Relaxed structures: AgBr

In AgBr, one Br atom in 24 was replaced by Cl or Te. All runs used one cell of 48 atoms, in which the atoms and the lattice relaxed.

AgBr (P63mc), relaxed in r2SCAN:
{"group": "P6_3mc", "cell": {"a": 4.447, "c": 7.115}, "sites": [["Ag", "2b", "1/3", "2/3", 0.9989], ["Br", "2b", "1/3", "2/3", 0.381]]}

Cl substituting for Br in AgBr (P63mc), 1 in 24, relaxed in r2SCAN:
{"group": "R3", "cell": {"a": 15.378, "c": 21.299}, "sites": [["Ag", "3a", 0, 0, 0.1665], ["Ag", "3a", 0, 0, 0.4973], ["Ag", "3a", 0, 0, 0.8302], ["Ag", "9b", 0.0024, 0.5009, 0.1696], ["Ag", "9b", 0.0025, 0.6681, 0.0009], ["Ag", "9b", 0.0027, 0.1697, 0.3335], ["Ag", "9b", 0.1614, 0.0013, 0.6701], ["Ag", "9b", 0.1668, 0.3349, 0.1672], ["Ag", "9b", 0.167, 0.8327, 0.832], ["Ag", "9b", 0.1673, 0.0013, 0.9987], ["Br", "3a", 0, 0, 0.0388], ["Br", "3a", 0, 0, 0.3708], ["Br", "9b", 0.0002, 0.4981, 0.7063], ["Br", "9b", 0.0002, 0.167, 0.206], ["Br", "9b", 0.0005, 0.1664, 0.8711], ["Br", "9b", 0.0009, 0.6668, 0.8732], ["Br", "9b", 0.0018, 0.5011, 0.3713], ["Br", "9b", 0.165, 0.0008, 0.5421], ["Br", "9b", 0.1671, 0.8317, 0.3748], ["Cl", "3a", 0, 0, 0.7071]]}

Cl substituting for Br in AgBr (P63mc), 1 in 24, relaxed in PBEsol:
{"group": "R3", "cell": {"a": 15.069, "c": 21.055}, "sites": [["Ag", "3a", 0, 0, 0.166], ["Ag", "3a", 0, 0, 0.4982], ["Ag", "3a", 0, 0, 0.8291], ["Ag", "9b", 0.0013, 0.6677, 0.0003], ["Ag", "9b", 0.0015, 0.5006, 0.1676], ["Ag", "9b", 0.0019, 0.1688, 0.3334], ["Ag", "9b", 0.1611, 0.0003, 0.6687], ["Ag", "9b", 0.1666, 0.3344, 0.1667], ["Ag", "9b", 0.1668, 0.8331, 0.8328], ["Ag", "9b", 0.1673, 0.4991, 0.6653], ["Br", "3a", 0, 0, 0.0395], ["Br", "3a", 0, 0, 0.3723], ["Br", "9b", 0.0002, 0.1668, 0.2068], ["Br", "9b", 0.0002, 0.6672, 0.207], ["Br", "9b", 0.0004, 0.4989, 0.7068], ["Br", "9b", 0.0018, 0.5008, 0.3729], ["Br", "9b", 0.1655, 0.0001, 0.5418], ["Br", "9b", 0.1657, 0.0001, 0.8721], ["Br", "9b", 0.1676, 0.832, 0.3741], ["Cl", "3a", 0, 0, 0.707]]}

Te substituting for Br in AgBr (P63mc), 1 in 24, spin-polarized, relaxed in r2SCAN:
{"group": "R3", "cell": {"a": 15.336, "c": 21.519}, "sites": [["Ag", "3a", 0, 0, 0.1774], ["Ag", "3a", 0, 0, 0.5047], ["Ag", "3a", 0, 0, 0.8238], ["Ag", "9b", 0.0021, 0.1652, 0.0063], ["Ag", "9b", 0.0027, 0.1658, 0.6583], ["Ag", "9b", 0.0036, 0.5046, 0.8342], ["Ag", "9b", 0.0039, 0.6625, 0.3324], ["Ag", "9b", 0.0084, 0.5015, 0.502], ["Ag", "9b", 0.1681, 0.0038, 0.3358], ["Ag", "9b", 0.1716, 0.3452, 0.494], ["Br", "3a", 0, 0, 0.0498], ["Br", "3a", 0, 0, 0.3756], ["Br", "9b", 0.0004, 0.5061, 0.7076], ["Br", "9b", 0.0013, 0.4963, 0.3756], ["Br", "9b", 0.0034, 0.668, 0.5396], ["Br", "9b", 0.004, 0.1738, 0.5322], ["Br", "9b", 0.1622, 0.002, 0.8803], ["Br", "9b", 0.165, 0.4954, 0.8756], ["Br", "9b", 0.1653, 0.335, 0.3689], ["Te", "3a", 0, 0, 0.701]]}

Te substituting for Br in AgBr (P63mc), 1 in 24, spin-polarized, relaxed in PBEsol (doubtful):
{"group": "R3", "cell": {"a": 15.071, "c": 21.199}, "sites": [["Ag", "3a", 0, 0, 0.161], ["Ag", "3a", 0, 0, 0.5055], ["Ag", "3a", 0, 0, 0.8378], ["Ag", "9b", 0.0013, 0.6724, 0.9992], ["Ag", "9b", 0.0016, 0.1659, 0.9956], ["Ag", "9b", 0.002, 0.5037, 0.167], ["Ag", "9b", 0.0031, 0.1669, 0.3372], ["Ag", "9b", 0.0053, 0.5005, 0.8335], ["Ag", "9b", 0.1669, 0.0037, 0.6671], ["Ag", "9b", 0.1689, 0.34, 0.8293], ["Br", "3a", 0, 0, 0.379], ["Br", "3a", 0, 0, 0.7096], ["Br", "9b", 0.0011, 0.4981, 0.3708], ["Br", "9b", 0.0019, 0.1715, 0.8689], ["Br", "9b", 0.0028, 0.6672, 0.8732], ["Br", "9b", 0.1622, 0.8283, 0.3742], ["Br", "9b", 0.1647, 0.3344, 0.0411], ["Br", "9b", 0.1649, 0.0011, 0.2119], ["Br", "9b", 0.1656, 0.4974, 0.2078], ["Te", "3a", 0, 0, 0.0374]]}
